Relaxed structures: Al2NP

In Al2NP, one Al atom in 18 (3-fold site) was replaced by Ga, Hg or Pb. All runs used one cell of 36 atoms, in which the atoms and the lattice relaxed.

Ga substituting for Al (3-fold site) in Al2NP (P3m1), 1 in 18, relaxed in PBE (VASP):
{"group": "R3m", "cell": {"a": 10.482, "c": 17.396}, "sites": [["Al", "3a", 0, 0, 0.2637], ["Al", "3a", 0, 0, 0.5978], ["Al", "9b", 0.2209, 0.4417, 0.7932], ["Al", "9b", 0.2219, 0.1109, 0.4596], ["Al", "9b", 0.222, 0.4439, 0.4595], ["Al", "18c", 0.0017, 0.3344, 0.2641], ["Ga", "3a", 0, 0, 0.9357], ["N", "9b", 0.2179, 0.4359, 0.5689], ["N", "9b", 0.222, 0.111, 0.5694], ["N", "9b", 0.222, 0.4441, 0.9028], ["P", "3a", 0, 0, 0.0706], ["P", "3a", 0, 0, 0.4004], ["P", "3a", 0, 0, 0.7345], ["P", "18c", 0.0005, 0.3337, 0.0671]]}

Hg substituting for Al (3-fold site) in Al2NP (P3m1), 1 in 18, relaxed in PBE (VASP):
{"group": "R3m", "cell": {"a": 10.474, "c": 17.648}, "sites": [["Al", "3a", 0, 0, 0.261], ["Al", "3a", 0, 0, 0.5985], ["Al", "9b", 0.2188, 0.4376, 0.7965], ["Al", "9b", 0.219, 0.438, 0.4602], ["Al", "9b", 0.2215, 0.1107, 0.4604], ["Al", "18c", 0.0001, 0.3273, 0.5967], ["Hg", "3a", 0, 0, 0.9409], ["N", "9b", 0.2024, 0.4048, 0.5646], ["N", "9b", 0.2204, 0.4407, 0.9038], ["N", "9b", 0.222, 0.111, 0.5688], ["P", "3a", 0, 0, 0.0801], ["P", "3a", 0, 0, 0.3987], ["P", "3a", 0, 0, 0.7364], ["P", "18c", 0.0009, 0.3352, 0.7319]]}

Pb substituting for Al (3-fold site) in Al2NP (P3m1), 1 in 18, relaxed in PBE (VASP):
{"group": "R3m", "cell": {"a": 10.56, "c": 17.624}, "sites": [["Al", "3a", 0, 0, 0.2665], ["Al", "3a", 0, 0, 0.9215], ["Al", "9b", 0.216, 0.4321, 0.1259], ["Al", "9b", 0.2162, 0.4324, 0.4647], ["Al", "9b", 0.2194, 0.1097, 0.1264], ["Al", "18c", 0.0094, 0.3419, 0.9296], ["N", "9b", 0.1973, 0.3947, 0.2303], ["N", "9b", 0.2167, 0.4335, 0.5716], ["N", "9b", 0.2217, 0.1109, 0.2353], ["P", "3a", 0, 0, 0.063], ["P", "3a", 0, 0, 0.4069], ["P", "3a", 0, 0, 0.759], ["P", "18c", 0.0019, 0.3315, 0.7316], ["Pb", "3a", 0, 0, 0.6038]]}
